Crystal record: Ba3B6Sn2O16 (P-1)

This crystal was modelled from Ba3B6Ge2O16 (P-1) by replacing Ge by Sn.

How was it computed?
VASP relaxed the cell in PBEsol, with PBE PAW potentials (B, O, Sn_d, Ba_sv), a 520 eV cutoff, Gaussian smearing of 0.02 eV. That geometry also served for the hybrid HSE06 (VASP). A copy was also relaxed with the machine-learned potential MACE-MPA-0.

Computing times, on virtual CPUs of a shared server
Method | k-points | One run
PBEsol (VASP) | 4×3×3 | 3.5 min on 6 CPUs
HSE06 (VASP) | 2×2×2 | 11 min on 16 CPUs
MACE-MPA-0 | n/a | 1.1 s on 1 CPU
One run is the wall time to compute the 27-atom cell from scratch, at fixed geometry with those k-points, plus any analysis of its bands, orbitals and charges, which differs between methods.

Where are the atoms?
The crystal is triclinic, P-1 (No. 2), with a = 5.144 Å, b = 7.682 Å, c = 8.909 Å, α = 77.9°, β = 76.0°, γ = 88.8°. Its sites are B 2i (0.793, 0.257, 0.285), 2i (0.055, 0.399, 0.760), 2i (0.043, 0.195, 0.025); O 2i (0.109, 0.805, 0.569), 2i (0.145, 0.580, 0.343), 2i (0.494, 0.244, 0.321), 2i (0.290, 0.325, 0.662), 2i (0.104, 0.564, 0.805), 2i (0.310, 0.181, 0.997), 2i (0.083, 0.729, 0.095), 2i (0.878, 0.130, 0.177); Sn 2i (0.188, 0.333, 0.460); Ba 1e (1/2, 1/2, 0), 2i (0.619, 0.066, 0.756).

What does the calculation predict?
Property | Method and value
Band gap (eV) | PBEsol gives 2.90, HSE06 gives 4.69
Formation energy (eV/atom) | PBEsol gives −2.496, MACE-MPA-0 gives −2.569
Volume per atom (Å³) | PBEsol gives 12.36, MACE-MPA-0 gives 12.98
Bulk modulus (GPa) | MACE-MPA-0 gives 68

In PBEsol the gap is indirect; the valence edge is mainly O p; the conduction edge is mainly O p and Sn s. mBJ in the program VASP has no result, as it failed a test of convergence.

What is known of its stability?
At 0 K, MACE-MPA-0 finds no imaginary vibration in a supercell of 54 atoms.